Relaxed structures: W3N8

Biaxial strain was applied to W3N8 in the (100) plane. Positive strain is tensile. The atoms and the rest of the lattice relaxed, so that the only stress is the imposed one.

W3N8 (Cmmm), unstable to distortion according to a learned potential, relaxed in rev-vdW-DF2 (CP2K):
{"group": "Cmmm", "cell": {"a": 6.59, "b": 10.389, "c": 3.875}, "sites": [["N", "2b", 0, 0.5, 0], ["N", "2d", 0, 0, 0.5], ["N", "4j", 0, 0.2888, 0.5], ["N", "8p", 0.2036, 0.1381, 0], ["W", "2a", 0, 0, 0], ["W", "4i", 0, 0.3107, 0]]}

W3N8 (Cmmm), -1% biaxial strain in the (100) plane, relaxed in PBE (VASP):
{"group": "P2/m", "cell": {"a": 6.146, "b": 3.864, "c": 6.147, "beta": 113.92}, "sites": [["N", "1c", 0, 0, 0.5], ["N", "1e", 0.5, 0.5, 0], ["N", "2m", 0.1571, 0, 0.9339], ["N", "2m", 0.4333, 0, 0.657], ["N", "2n", 0.2146, 0.5, 0.2852], ["W", "1d", 0.5, 0, 0], ["W", "2m", 0.1886, 0, 0.3114]]}

W3N8 (Cmmm), -1% biaxial strain in the (100) plane, relaxed in rev-vdW-DF2 (CP2K):
{"group": "P2/m", "cell": {"a": 6.126, "b": 3.833, "c": 6.127, "beta": 114.54}, "sites": [["N", "1b", 0, 0.5, 0], ["N", "1g", 0.5, 0, 0.5], ["N", "2m", 0.0674, 0, 0.3428], ["N", "2m", 0.3425, 0, 0.0663], ["N", "2n", 0.2838, 0.5, 0.7163], ["W", "1a", 0, 0, 0], ["W", "2m", 0.311, 0, 0.6891]]}

W3N8 (Cmmm), -0.5% biaxial strain in the (100) plane, relaxed in PBE (VASP):
{"group": "P2/m", "cell": {"a": 6.163, "b": 3.883, "c": 6.164, "beta": 114.32}, "sites": [["N", "1b", 0, 0.5, 0], ["N", "1g", 0.5, 0, 0.5], ["N", "2m", 0.0657, 0, 0.3425], ["N", "2m", 0.3424, 0, 0.0655], ["N", "2n", 0.2874, 0.5, 0.7127], ["W", "1a", 0, 0, 0], ["W", "2m", 0.3115, 0, 0.6886]]}

W3N8 (Cmmm), -0.5% biaxial strain in the (100) plane, relaxed in rev-vdW-DF2 (CP2K):
{"group": "P2/m", "cell": {"a": 6.143, "b": 3.852, "c": 6.143, "beta": 114.96}, "sites": [["N", "1b", 0, 0.5, 0], ["N", "1g", 0.5, 0, 0.5], ["N", "2m", 0.0661, 0, 0.3421], ["N", "2m", 0.3423, 0, 0.0666], ["N", "2n", 0.2859, 0.5, 0.7142], ["W", "1a", 0, 0, 0], ["W", "2m", 0.3108, 0, 0.6891]]}

W3N8 (Cmmm), +0.5% biaxial strain in the (100) plane, relaxed in PBE (VASP):
{"group": "P2/m", "cell": {"a": 6.197, "b": 3.922, "c": 6.197, "beta": 115.14}, "sites": [["N", "1b", 0, 0.5, 0], ["N", "1g", 0.5, 0, 0.5], ["N", "2m", 0.0643, 0, 0.3416], ["N", "2m", 0.3415, 0, 0.0641], ["N", "2n", 0.2914, 0.5, 0.7086], ["W", "1a", 0, 0, 0], ["W", "2m", 0.3115, 0, 0.6885]]}

W3N8 (Cmmm), +0.5% biaxial strain in the (100) plane, relaxed in rev-vdW-DF2 (CP2K):
{"group": "P2/m", "cell": {"a": 6.171, "b": 3.891, "c": 6.172, "beta": 115.93}, "sites": [["N", "1b", 0, 0.5, 0], ["N", "1g", 0.5, 0, 0.5], ["N", "2m", 0.0673, 0, 0.3418], ["N", "2m", 0.3414, 0, 0.066], ["N", "2n", 0.2891, 0.5, 0.711], ["W", "1a", 0, 0, 0], ["W", "2m", 0.3101, 0, 0.6902]]}

W3N8 (Cmmm), +1% biaxial strain in the (100) plane, relaxed in PBE (VASP):
{"group": "P2/m", "cell": {"a": 6.211, "b": 3.942, "c": 6.215, "beta": 115.57}, "sites": [["N", "1b", 0, 0.5, 0], ["N", "1g", 0.5, 0, 0.5], ["N", "2m", 0.0659, 0, 0.3417], ["N", "2m", 0.3407, 0, 0.062], ["N", "2n", 0.2928, 0.5, 0.7075], ["W", "1a", 0, 0, 0], ["W", "2m", 0.3119, 0, 0.689]]}

W3N8 (Cmmm), +1% biaxial strain in the (100) plane, relaxed in rev-vdW-DF2 (CP2K):
{"group": "P2/m", "cell": {"a": 6.157, "b": 3.91, "c": 6.234, "beta": 116.13}, "sites": [["N", "1d", 0.5, 0, 0], ["N", "1f", 0, 0.5, 0.5], ["N", "2m", 0.0341, 0, 0.8264], ["N", "2m", 0.3589, 0, 0.6414], ["N", "2n", 0.287, 0.5, 0.2068], ["W", "1c", 0, 0, 0.5], ["W", "2m", 0.291, 0, 0.165]]}

W3N8 (Cmmm), +1% biaxial strain in the (100) plane, other dimensions held, relaxed in PBE (VASP):
{"group": "Cmmm", "cell": {"a": 6.666, "b": 10.513, "c": 3.942}, "sites": [["N", "2b", 0, 0.5, 0], ["N", "2d", 0, 0, 0.5], ["N", "4j", 0, 0.2938, 0.5], ["N", "8p", 0.202, 0.1389, 0], ["W", "2a", 0, 0, 0], ["W", "4i", 0, 0.3121, 0]]}

W3N8 (Cmmm), +1% biaxial strain in the (100) plane, other dimensions held, relaxed in rev-vdW-DF2 (CP2K):
{"group": "Cmmm", "cell": {"a": 6.574, "b": 10.516, "c": 3.91}, "sites": [["N", "2b", 0, 0.5, 0], ["N", "2d", 0, 0, 0.5], ["N", "4j", 0, 0.2913, 0.5], ["N", "8p", 0.2031, 0.1378, 0], ["W", "2a", 0, 0, 0], ["W", "4i", 0, 0.3107, 0]]}
